Computed properties of NiSbSe (Pmn21)

This crystal was derived from CuSbSe (Pmn21) by replacing Cu by Ni.

How was it computed?
We optimised the atoms and lattice with plane-wave r2SCAN in our DFT code, keeping the symmetry. For comparison we relaxed it with PBEsol (our DFT code).

Computing times, on virtual CPUs of a shared AMD EPYC server
Method | k-points | One run
r2SCAN (our DFT code) | 9×7×6 | 88 s on 1 CPU
PBEsol (our DFT code) | 9×7×6 | 54 s on 1 CPU
r2SCAN-L (VASP) | 9×7×6 | not given
r2SCAN+rVV10 (VASP) | 9×7×6 | not given
HSE06 (our DFT code) | 7×6×5 | 1.7 min on 4 CPUs
PBEsol+DMFT (w2dynamics) | 10×8×6 | not given
One run is the wall time to compute the 6-atom cell from scratch, at fixed geometry with those k-points, plus any analysis of its bands, orbitals and charges, which differs between methods. DMFT's k-points and times are for primitive cells, which can have fewer atoms, and one run covers its bands and all the iterations of its loop.

The properties listed below are for a state with no moment on Ni. The plasma energy is the unscreened one, from the bands' slopes on the Fermi surface, which was sampled on a fine grid of its own, and not on the k-mesh. It is not the plasmon's energy, which is shifted by transitions between bands. Among metals that have been measured, Drude fits to optical data mostly come within 10% of such values for simple and noble metals. They are up to about 40% lower for transition metals and their compounds, and lower still for strongly correlated ones. The mean over directions is a root mean square. The resistivity is only the part that phonons cause in a perfect, ordered crystal, by the Boltzmann equation with harmonic phonons and no thermal expansion. In tests, half of 74 compounds measured 1.1 to 2 times r2SCAN's value, or 1.2 to 2.1 times PBEsol's, in part from their defects. A quarter measured more, carbides often several times as much, and a few about a third less than was computed. The mean over directions is the inverse of the mean conductivity, and is near a polycrystal's value.

What does the calculation predict?
Property | Method and value
Formation energy (eV/atom) | r2SCAN gives −0.313, PBEsol gives −0.339
Volume per atom (Å³) | r2SCAN gives 19.55, PBEsol gives 18.96
Resistivity from phonons at 300 K (mean over directions), in μΩ cm | r2SCAN gives 24.2, PBEsol gives 22.4
Drude plasma energy (mean over directions), in eV | r2SCAN gives 4.17, PBEsol gives 4.29

It has no band gap in r2SCAN. It has none in HSE06 either. Dynamical mean-field theory (PBEsol+DMFT in w2dynamics; U = 8.5 eV and J = 0.93 eV on Ni d; a static U of 2 eV on Sb p and 3 eV on Se p) describes the paramagnet at 600 K. Such results depend on U and J, and some true Mott insulators stay metals. The paramagnet is a Fermi liquid. It has a mass enhancement of 1.3 and no large unscreened d moment.

What has been measured?
A sample of this composition has been made, with a cell that fits P213 (quoted by Garcia i Sobany, 2009).

What is known of its stability?
At 0 K, r2SCAN finds no imaginary vibration in a supercell of 96 atoms.

Where are the atoms?
The crystal is orthorhombic (Pmn21). Its primitive cell in JSON:
{"lattice_angstrom": [[3.7993, 0.0, 0.0], [0.0, 5.0747, 0.0], [0.0, 0.0, 6.0847]], "species": ["Ni", "Ni", "Se", "Se", "Sb", "Sb"], "fractional": [[0.0, 0.2357, 0.9977], [0.5, 0.7643, 0.4977], [0.0, 0.039, 0.6317], [0.5, 0.961, 0.1317], [0.0, 0.4672, 0.3676], [0.5, 0.5328, 0.8676]]}